In2Ga2Te3S (Cmcm)

In2Ga2Te3S was built from InGaTe2 (I4/mcm) by replacing 25% of the Te by S in an ordered pattern, then rearranging the S and Te atoms into a pattern of space group Cmc21.

How was it computed?
VASP relaxed the cell in r2SCAN, with PBE PAW potentials (S, Ga_d, In_d, Te), a 450 eV cutoff, Gaussian smearing of 0.02 eV. That geometry also served for the hybrid HSE06 (VASP). A copy was also relaxed with PBEsol (GPAW).

Computing times, on virtual CPUs of a shared AMD EPYC server
Method | k-points | One run
r2SCAN (VASP) | 5×5×2 | not given
r2SCAN (GPAW) | 5×5×2 | 25 min on 8 CPUs
PBEsol (GPAW) | 5×5×2 | 3.5 min on 6 CPUs
HSE06 (VASP) | 3×3×1 | not given
HSE12s (VASP) | 3×3×1 | not given
One run is the wall time to compute the 16-atom cell from scratch, at fixed geometry with those k-points, plus any analysis of its bands, orbitals and charges, which differs between methods.

A machine-learned potential finds that this structure, once disturbed, distorts and gains at least 7 meV per atom. Spin-orbit coupling is left out of the properties listed below, though the crystal holds Te. The formation energy's elemental references include the S8 molecule.

What does the calculation predict?
Method | Band gap (eV) | Formation energy (eV/atom) | Volume per atom (Å³)
r2SCAN | 0.16 | −0.416 | 29.32
HSE06 | 0.32 | n/a | n/a
PBEsol | 0.00 | −0.317 | 27.09

What is known of its stability?
At 0 K, the machine-learned potential PET-OMAD-S finds it unstable, with imaginary vibration at the zone centre (down to 31i cm⁻¹).

Where are the atoms?
The crystal is orthorhombic (Cmcm). Its primitive cell in POSCAR format:
In2Ga2Te3S
1.0
0 0 -6.6175
4.2466 -4.2466 -3.3087
-8.3454 -8.3454 0
Ga In Te S
4 4 6 2
Direct
0.498 0.4809 0.75
0.9789 0.5191 0.25
0.0211 0.4809 0.75
0.502 0.5191 0.25
0.2626 0 0
0.7374 0 0.5
0.7374 0 0
0.2626 0 0.5
0.7615 0.4771 0.5799
0.2385 0.5229 0.0799
0.7615 0.4771 0.9201
0.2385 0.5229 0.4201
0.9186 0.1627 0.25
0.0814 0.8373 0.75
0.3987 0.2025 0.75
0.6013 0.7975 0.25